Relaxed structures: Ta3WMo2

One point defect at a time was put into Ta3WMo2: Ta-on-Mo antisite (14-fold site); Ta vacancy (next to 2 Mo, 4 Ta and 2 W). The perfect cell has 36 atoms. Its lattice was held, and the atoms relaxed.

A neutral Ta-on-Mo antisite (14-fold site) in Ta3WMo2 (Amm2), 36-atom cell, relaxed in r2SCAN (doubtful: the result may have an error that comes from the set-up or the analysis):
{"group": "Imm2", "cell": {"a": 9.264, "b": 9.634, "c": 13.516}, "sites": [["Mo", "2b", 0, 0.5, 0.5807], ["Mo", "4c", 0.2496, 0.5, 0.0835], ["Mo", "4d", 0, 0.1669, 0.5808], ["Mo", "4d", 0, 0.3333, 0.0805], ["Mo", "8e", 0.2482, 0.3321, 0.5835], ["Ta", "2a", 0, 0, 0.0803], ["Ta", "2a", 0, 0, 0.7501], ["Ta", "2b", 0, 0.5, 0.2507], ["Ta", "4c", 0.249, 0, 0.9203], ["Ta", "4c", 0.2492, 0, 0.2446], ["Ta", "4d", 0, 0.1687, 0.2528], ["Ta", "4d", 0, 0.3336, 0.7511], ["Ta", "8e", 0.2498, 0.1664, 0.4201], ["Ta", "8e", 0.2498, 0.3337, 0.245], ["W", "2a", 0, 0, 0.4206], ["W", "2b", 0, 0.5, 0.92], ["W", "4d", 0, 0.1687, 0.9177], ["W", "4d", 0, 0.3338, 0.4201]]}

A neutral Ta-on-Mo antisite (14-fold site) in Ta3WMo2 (Amm2), 36-atom cell, relaxed in PBEsol (doubtful: the result may have an error that comes from the set-up or the analysis):
{"group": "Imm2", "cell": {"a": 9.17, "b": 9.579, "c": 13.464}, "sites": [["Mo", "2b", 0, 0.5, 0.5809], ["Mo", "4c", 0.2497, 0.5, 0.0834], ["Mo", "4d", 0, 0.1669, 0.5809], ["Mo", "4d", 0, 0.3334, 0.0807], ["Mo", "8e", 0.2482, 0.3322, 0.5834], ["Ta", "2a", 0, 0, 0.0806], ["Ta", "2a", 0, 0, 0.7498], ["Ta", "2b", 0, 0.5, 0.2503], ["Ta", "4c", 0.2493, 0, 0.9201], ["Ta", "4c", 0.2494, 0, 0.2454], ["Ta", "4d", 0, 0.1684, 0.2522], ["Ta", "4d", 0, 0.3336, 0.7507], ["Ta", "8e", 0.2498, 0.1664, 0.4201], ["Ta", "8e", 0.2499, 0.3336, 0.2455], ["W", "2a", 0, 0, 0.4205], ["W", "2b", 0, 0.5, 0.9199], ["W", "4d", 0, 0.1685, 0.9179], ["W", "4d", 0, 0.3338, 0.4199]]}

A neutral Ta vacancy (next to 2 Mo, 4 Ta and 2 W) in Ta3WMo2 (Amm2), 36-atom cell, relaxed in r2SCAN:
{"group": "Imm2", "cell": {"a": 9.264, "b": 9.634, "c": 13.516}, "sites": [["Mo", "2a", 0, 0, 0.5797], ["Mo", "2b", 0, 0.5, 0.0803], ["Mo", "4c", 0.2489, 0, 0.0813], ["Mo", "4d", 0, 0.1632, 0.0819], ["Mo", "4d", 0, 0.3328, 0.5822], ["Mo", "8e", 0.25, 0.3322, 0.0844], ["Ta", "2b", 0, 0.5, 0.7502], ["Ta", "4c", 0.248, 0.5, 0.9223], ["Ta", "4c", 0.2498, 0, 0.7458], ["Ta", "4d", 0, 0.1675, 0.7508], ["Ta", "4d", 0, 0.335, 0.2508], ["Ta", "8e", 0.2403, 0.1606, 0.2447], ["Ta", "8e", 0.2495, 0.3315, 0.4195], ["W", "2a", 0, 0, 0.92], ["W", "2b", 0, 0.5, 0.4214], ["W", "4d", 0, 0.1626, 0.4177], ["W", "4d", 0, 0.3326, 0.919]]}

A neutral Ta vacancy (next to 2 Mo, 4 Ta and 2 W) in Ta3WMo2 (Amm2), 36-atom cell, relaxed in PBEsol:
{"group": "Imm2", "cell": {"a": 9.17, "b": 9.579, "c": 13.464}, "sites": [["Mo", "2a", 0, 0, 0.58], ["Mo", "2b", 0, 0.5, 0.0806], ["Mo", "4c", 0.249, 0, 0.0815], ["Mo", "4d", 0, 0.1634, 0.0821], ["Mo", "4d", 0, 0.3328, 0.5823], ["Mo", "8e", 0.2497, 0.3322, 0.0842], ["Ta", "2b", 0, 0.5, 0.7499], ["Ta", "4c", 0.2483, 0.5, 0.9218], ["Ta", "4c", 0.2498, 0, 0.7461], ["Ta", "4d", 0, 0.1678, 0.7503], ["Ta", "4d", 0, 0.3345, 0.2506], ["Ta", "8e", 0.2404, 0.1606, 0.2453], ["Ta", "8e", 0.2495, 0.3317, 0.4195], ["W", "2a", 0, 0, 0.9198], ["W", "2b", 0, 0.5, 0.421], ["W", "4d", 0, 0.163, 0.4179], ["W", "4d", 0, 0.3327, 0.9187]]}
